Relaxed structures: SrRh2SiAs

Films of SrRh2SiAs with (100) faces were cut to different thicknesses. Each has the bulk's composition, and bare surfaces. The in-plane lattice was held at the bulk's, and all atoms relaxed.

SrRh2SiAs (I4mm), relaxed in r2SCAN:
{"group": "I4mm", "cell": {"a": 4.137, "c": 10.785}, "sites": [["As", "2a", 0, 0, 0.6251], ["Rh", "4b", 0, 0.5, 0.2542], ["Si", "2a", 0, 0, 0.3596], ["Sr", "2a", 0, 0, 0.0006]]}

SrRh2SiAs (I4mm), relaxed in PBEsol:
{"group": "I4mm", "cell": {"a": 4.109, "c": 10.575}, "sites": [["As", "2a", 0, 0, 0.6224], ["Rh", "4b", 0, 0.5, 0.2535], ["Si", "2a", 0, 0, 0.3639], ["Sr", "2a", 0, 0, 0.0002]]}

SrRh2SiAs (I4mm), relaxed in r2SCAN+D3(BJ):
{"group": "I4mm", "cell": {"a": 4.119, "c": 10.605}, "sites": [["As", "2a", 0, 0, 0.6225], ["Rh", "4b", 0, 0.5, 0.2541], ["Si", "2a", 0, 0, 0.3625], ["Sr", "2a", 0, 0, 0.0004]]}

The (100) surface of SrRh2SiAs (I4mm), 4.1 Å film, relaxed in r2SCAN:
10
Lattice="10.7875 0 0 0 4.1365 0 0 0 15.0543" pbc="T T F"
Si 9.301 2.068 6.237
Rh 8.317 0 6.436
As 1.475 2.068 6.573
Sr 5.219 2.068 6.594
Rh 2.587 0 6.898
Rh 7.981 2.068 8.157
As 6.869 0 8.481
Sr 10.613 0 8.46
Rh 2.923 2.068 8.618
Si 3.907 0 8.818

The (100) surface of SrRh2SiAs (I4mm), 4.1 Å film, relaxed in PBEsol:
10
Lattice="10.5755 0 0 0 4.1088 0 0 0 15.0543" pbc="T T F"
Si 9.18 2.054 6.406
As 1.326 2.054 6.487
Sr 5.223 2.054 6.505
Rh 8.152 0 6.602
Rh 2.489 0 6.758
Rh 7.777 2.054 8.297
Sr 10.511 0 8.55
Rh 2.864 2.054 8.452
Si 3.892 0 8.648
As 6.614 0 8.568

The (100) surface of SrRh2SiAs (I4mm), 4.1 Å film, relaxed in r2SCAN+D3(BJ):
10
Lattice="10.6059 0 0 0 4.1191 0 0 0 15.0543" pbc="T T F"
Si 9.186 2.06 6.318
Rh 8.173 0 6.513
As 1.383 2.06 6.516
Sr 5.179 2.06 6.508
Rh 2.524 0 6.825
Rh 7.827 2.06 8.229
As 6.686 0 8.538
Sr 10.482 0 8.546
Rh 2.871 2.06 8.541
Si 3.883 0 8.736

The (100) surface of SrRh2SiAs (I4mm), 6.2 Å film, relaxed in r2SCAN:
15
Lattice="10.7875 0 0 0 4.1365 0 0 0 17.1087" pbc="T T F"
Sr 5.312 2.068 6.161
As 1.821 2.068 6.285
Si 8.91 2.068 6.419
Rh 2.842 0 6.631
Rh 8.066 0 6.723
Sr 0.076 0 8.554
Si 4.033 0 8.554
As 6.517 0 8.554
Rh 2.939 2.068 8.554
Rh 7.838 2.068 8.554
Rh 8.066 0 10.386
Rh 2.842 0 10.478
Si 8.91 2.068 10.69
As 1.821 2.068 10.824
Sr 5.312 2.068 10.948

The (100) surface of SrRh2SiAs (I4mm), 6.2 Å film, relaxed in PBEsol:
15
Lattice="10.5755 0 0 0 4.1088 0 0 0 17.1087" pbc="T T F"
Sr 5.218 2.054 6.286
As 1.537 2.054 6.359
Si 8.98 2.054 6.463
Rh 2.653 0 6.651
Rh 7.998 0 6.705
Sr 0.063 0 8.554
Si 3.907 0 8.554
As 6.47 0 8.554
Rh 2.793 2.054 8.554
Rh 7.821 2.054 8.554
Rh 7.998 0 10.403
Rh 2.653 0 10.458
Si 8.98 2.054 10.646
As 1.537 2.054 10.749
Sr 5.218 2.054 10.823

The (100) surface of SrRh2SiAs (I4mm), 6.2 Å film, relaxed in r2SCAN+D3(BJ):
15
Lattice="10.6059 0 0 0 4.1191 0 0 0 17.1087" pbc="T T F"
Sr 5.227 2.06 6.188
As 1.669 2.06 6.308
Si 8.881 2.06 6.431
Rh 2.73 0 6.637
Rh 7.968 0 6.703
Sr 0.071 0 8.554
Si 3.945 0 8.554
As 6.439 0 8.554
Rh 2.848 2.06 8.554
Rh 7.784 2.06 8.554
Rh 7.968 0 10.405
Rh 2.73 0 10.471
Si 8.881 2.06 10.677
As 1.669 2.06 10.801
Sr 5.227 2.06 10.921

The (100) surface of SrRh2SiAs (I4mm), 8.2 Å film, relaxed in r2SCAN:
20
Lattice="10.7875 0 0 0 4.1365 0 0 0 19.163" pbc="T T F"
As 2.021 2.068 6.242
Sr 5.331 2.068 6.173
Si 8.595 2.068 6.297
Rh 3.029 0 6.704
Rh 7.849 0 6.746
Sr 0.04 0 7.951
Rh 2.929 2.068 8.607
Rh 7.946 2.068 8.613
Si 4.046 0 8.756
As 6.62 0 8.816
As 1.226 2.068 10.347
Si 9.44 2.068 10.407
Rh 2.552 0 10.55
Rh 8.323 0 10.556
Sr 5.434 2.068 11.212
Rh 2.455 2.068 12.418
Rh 8.423 2.068 12.459
Si 3.201 0 12.866
As 7.415 0 12.921
Sr 10.724 0 12.99

The (100) surface of SrRh2SiAs (I4mm), 8.2 Å film, relaxed in PBEsol:
20
Lattice="10.5755 0 0 0 4.1088 0 0 0 19.163" pbc="T T F"
As 1.902 2.054 6.249
Sr 5.234 2.054 6.186
Si 8.522 2.054 6.298
Rh 2.931 0 6.69
Rh 7.717 0 6.723
Sr 0.035 0 8.026
Rh 2.839 2.054 8.594
Rh 7.812 2.054 8.602
Si 3.968 0 8.731
As 6.495 0 8.78
As 1.207 2.054 10.383
Si 9.256 2.054 10.432
Rh 2.524 0 10.561
Rh 8.126 0 10.569
Sr 5.322 2.054 11.137
Rh 2.429 2.054 12.44
Rh 8.219 2.054 12.473
Si 3.235 0 12.865
As 7.19 0 12.914
Sr 10.521 0 12.978

The (100) surface of SrRh2SiAs (I4mm), 8.2 Å film, relaxed in r2SCAN+D3(BJ):
20
Lattice="10.6059 0 0 0 4.1191 0 0 0 19.163" pbc="T T F"
Sr 5.247 2.06 6.142
As 1.938 2.06 6.234
Si 8.506 2.06 6.287
Rh 2.956 0 6.687
Rh 7.733 0 6.724
Sr 0.037 0 7.993
Rh 2.859 2.06 8.595
Rh 7.829 2.06 8.603
Si 3.978 0 8.737
As 6.506 0 8.791
As 1.203 2.06 10.373
Si 9.281 2.06 10.426
Rh 2.527 0 10.56
Rh 8.162 0 10.568
Sr 5.34 2.06 11.17
Rh 2.43 2.06 12.439
Rh 8.259 2.06 12.476
Si 3.203 0 12.876
As 7.241 0 12.929
Sr 10.55 0 13.021
